Relaxed structures: Ge2Sn

Biaxial strain was applied to Ge2Sn in the (0001) plane. Positive strain is tensile. The atoms and the rest of the lattice relaxed, so that the only stress is the imposed one.

Ge2Sn (P3m1), -0.75% biaxial strain in the (0001) plane, relaxed in PBE (VASP):
{"group": "P3m1", "cell": {"a": 4.233, "c": 21.337}, "sites": [["Ge", "1a", 0, 0, 0.0083], ["Ge", "1a", 0, 0, 0.3518], ["Ge", "1a", 0, 0, 0.699], ["Ge", "1a", 0, 0, 0.8173], ["Ge", "1b", "1/3", "2/3", 0.1804], ["Ge", "1b", "1/3", "2/3", 0.663], ["Ge", "1b", "1/3", "2/3", 0.8537], ["Ge", "1b", "1/3", "2/3", 0.972], ["Sn", "1a", 0, 0, 0.1349], ["Sn", "1a", 0, 0, 0.4764], ["Sn", "1b", "1/3", "2/3", 0.306], ["Sn", "1b", "1/3", "2/3", 0.5371]]}

Ge2Sn (P3m1), -1.5% biaxial strain in the (0001) plane, relaxed in PBE (VASP):
{"group": "P3m1", "cell": {"a": 4.201, "c": 21.408}, "sites": [["Ge", "1a", 0, 0, 0.0084], ["Ge", "1a", 0, 0, 0.3521], ["Ge", "1a", 0, 0, 0.6993], ["Ge", "1a", 0, 0, 0.8171], ["Ge", "1b", "1/3", "2/3", 0.1806], ["Ge", "1b", "1/3", "2/3", 0.6629], ["Ge", "1b", "1/3", "2/3", 0.854], ["Ge", "1b", "1/3", "2/3", 0.9718], ["Sn", "1a", 0, 0, 0.1345], ["Sn", "1a", 0, 0, 0.4761], ["Sn", "1b", "1/3", "2/3", 0.3057], ["Sn", "1b", "1/3", "2/3", 0.5375]]}

Ge2Sn (P3m1), -2.25% biaxial strain in the (0001) plane, relaxed in PBE (VASP):
{"group": "P3m1", "cell": {"a": 4.169, "c": 21.473}, "sites": [["Ge", "1a", 0, 0, 0.0085], ["Ge", "1a", 0, 0, 0.3523], ["Ge", "1a", 0, 0, 0.6996], ["Ge", "1a", 0, 0, 0.817], ["Ge", "1b", "1/3", "2/3", 0.1808], ["Ge", "1b", "1/3", "2/3", 0.6629], ["Ge", "1b", "1/3", "2/3", 0.8542], ["Ge", "1b", "1/3", "2/3", 0.9716], ["Sn", "1a", 0, 0, 0.1341], ["Sn", "1a", 0, 0, 0.4758], ["Sn", "1b", "1/3", "2/3", 0.3053], ["Sn", "1b", "1/3", "2/3", 0.5381]]}

Ge2Sn (P3m1), -2.25% biaxial strain in the (0001) plane, other dimensions held, relaxed in PBE (VASP):
{"group": "P3m1", "cell": {"a": 4.169, "c": 21.256}, "sites": [["Ge", "1a", 0, 0, 0.0083], ["Ge", "1a", 0, 0, 0.3521], ["Ge", "1a", 0, 0, 0.6994], ["Ge", "1a", 0, 0, 0.8172], ["Ge", "1b", "1/3", "2/3", 0.1806], ["Ge", "1b", "1/3", "2/3", 0.6631], ["Ge", "1b", "1/3", "2/3", 0.854], ["Ge", "1b", "1/3", "2/3", 0.9718], ["Sn", "1a", 0, 0, 0.1342], ["Sn", "1a", 0, 0, 0.476], ["Sn", "1b", "1/3", "2/3", 0.3055], ["Sn", "1b", "1/3", "2/3", 0.5379]]}
